TiCoNi2 (P4/mmm)

TiCoNi2 was built from TiPd3 (Pm-3m) by replacing 66.7% of the Pd by Ni in an ordered pattern, then replacing Pd by Co.

The geometry is from r2SCAN (VASP, 450 eV cutoff) under symmetry constraints. Values from PBEsol (VASP), the machine-learned potential SevenNet-0 and mBEEF (VASP) follow a separate relaxation.

Computing times, on virtual CPUs of a shared Intel Xeon server
Method | k-points | One run
r2SCAN (VASP) | 10×10×10 | 4.2 min on 2 CPUs
PBEsol (VASP) | 10×10×10 | 2.5 min on 1 CPU
r2SCAN+SOC (VASP) | 10×10×10 | 7.5 min on 8 CPUs
LAK (VASP) | 10×10×10 | 8.3 min on 2 CPUs
mBEEF (VASP) | 10×10×10 | 99 s on 8 CPUs
SevenNet-0 | n/a | under 1 s on 1 CPU
One run is the wall time to compute the 4-atom cell from scratch, at fixed geometry with those k-points, plus any analysis of its bands, orbitals and charges, which differs between methods.

r2SCAN tends to overstate a metal's moments. mBEEF is a meta-GGA that was fitted to molecules, solids and adsorption together. The density of states is a broadened average over interpolated bands, and can be 20% or more from the value at the Fermi level itself. Bulk TiCoNi2 was computed with parallel spins. At its relaxed geometry under PBEsol, the lower of two antiparallel starts ends about 20 meV per magnetic atom higher, and no other order was tried. That test may not hold for r2SCAN, which finds much larger moments.

The crystal is tetragonal (P4/mmm). Its primitive cell in extended XYZ format, in Å:
4
Lattice="3.5269 0 0 0 3.5269 0 0 0 3.6637" pbc="T T T"
Ti 0 0 0
Ni 0 1.763 1.832
Ni 1.763 0 1.832
Co 1.763 1.763 0

Property | r2SCAN | PBEsol | SevenNet-0 | mBEEF
Formation energy (eV/atom) | −0.357 | −0.428 | −0.404 | −0.412
Spin moment per atom (μB) | 0.20 | 0.18 | n/a | 0.21
Volume per atom (Å³) | 11.39 | 11.15 | 11.70 | 11.29
Bulk modulus (GPa) | 205 | 218 | 184 | n/a
Density of states at E_F (states/eV per atom) | 0.47 | 0.77 | n/a | 0.41
Shear modulus (GPa) | 112 | 114 | 56 | n/a
Debye temperature from elasticity (K) | 546 | 548 | 393 | n/a
Highest phonon at Γ (cm⁻¹) | n/a | 291 | 264 | n/a

It has no band gap in r2SCAN, and the states at the Fermi level are mainly Ni d and Co d. The force field EAM has no result, as it relaxes the parent to another structure.

At 0 K, PBEsol finds no imaginary vibration at the zone centre.